Magnetic moments of TbFe2SiC (Cmcm)

The starting structure is Materials Project mp-1205543.

VASP relaxed the atoms and the lattice in PBE, with PBE PAW potentials (C, Si, Fe_pv, Tb_3), a 520 eV cutoff, Gaussian smearing of 0.1 eV and 7×4×3 k-points along the computed cell's own vectors. The spins are collinear and spin–orbit coupling is left out, so no moment has an orbital part. An atom's moment is the part within a sphere round it, so the atoms' moments needn't add up to the cell's. In a test, such moments on V to Ni lay typically 0.2 to 0.4 μB from measured ordered moments. In a test, a search of spin orders like the one below ended with antiparallel spins for three in four known antiferromagnets, and with parallel ones for seven in eight ferromagnets.

Computing times, on virtual CPUs of a shared Intel Xeon server
Method | k-points | Work | Runs | Total CPU time
PBE (VASP) | 7×4×3 | 1 cell of 20 atoms, relaxed | 8 | 3.3 h
A total includes any relaxation, mostly from another method's geometry, and further runs for band edges, spin states, other properties or references, whose cells and meshes can differ.

The 4f electrons of Tb are frozen in the core, as in Tb³⁺, so no computed moment includes theirs. By Hund's rules the free ion has 9 μB, from spin and orbit together, and a crystal's field can lower that. The PBE formation energy is against the pure elements, each relaxed by the same method, and has no fitted corrections. In a test on known compounds, such values lay typically 0.05 eV per atom from measured enthalpies, and over 0.18 in one case of ten. It doesn't show whether the crystal is stable against other compounds.

The crystal is orthorhombic (Cmcm). Its 20-atom cell in JSON:
{"lattice_angstrom": [[3.7656, 0.0, 0.0], [0.0, 0.0, 6.7681], [0.0, -10.4081, 0.0]], "species": ["C", "C", "C", "C", "Si", "Si", "Si", "Si", "Fe", "Fe", "Fe", "Fe", "Fe", "Fe", "Fe", "Fe", "Tb", "Tb", "Tb", "Tb"], "fractional": [[0.0, 0.0, 0.0], [0.0, 0.5, 0.0], [0.5, 0.0, 0.5], [0.5, 0.5, 0.5], [0.5, 0.25, 0.7706], [0.5, 0.75, 0.2294], [0.0, 0.25, 0.2706], [0.0, 0.75, 0.7294], [0.5, 0.0618, 0.334], [0.5, 0.9382, 0.666], [0.5, 0.5618, 0.666], [0.5, 0.4382, 0.334], [0.0, 0.0618, 0.834], [0.0, 0.9382, 0.166], [0.0, 0.5618, 0.166], [0.0, 0.4382, 0.834], [0.5, 0.25, 0.0504], [0.5, 0.75, 0.9496], [0.0, 0.25, 0.5504], [0.0, 0.75, 0.4496]]}

Spin moments in μB, without the 4f electrons of Tb, in the same order of atoms:
PBE: 0.00 0.00 0.00 0.00 0.03 −0.03 −0.03 0.03 0.71 −0.71 −0.71 0.71 −0.71 0.71 0.71 −0.71 −0.03 0.03 0.03 −0.03

Net spin moment of the 20-atom cell, without the 4f electrons of Tb: PBE gives 0.00 μB
Formation energy: PBE gives −0.526 eV/atom
Volume: PBE gives 13.26 Å³ per atom

In PBE the state given has antiparallel spins that cancel, and no gap or one of under 0.1 eV. Its spins started with sizes of 3 μB on Fe. The cell was doubled to hold this order. The crystal was first relaxed from a start with parallel spins, and two other patterns of signs were then tried at that geometry. The lower lay 5 meV per atom of Fe below the first state, so it was relaxed in its turn and is the one given. The first had parallel spins, with a net moment of 3.28 μB for this cell. So small a difference leaves the true order open. The relaxation kept the symmetry of the atoms and their starting spins. Any distortions of under 0.02 Å were then averaged out.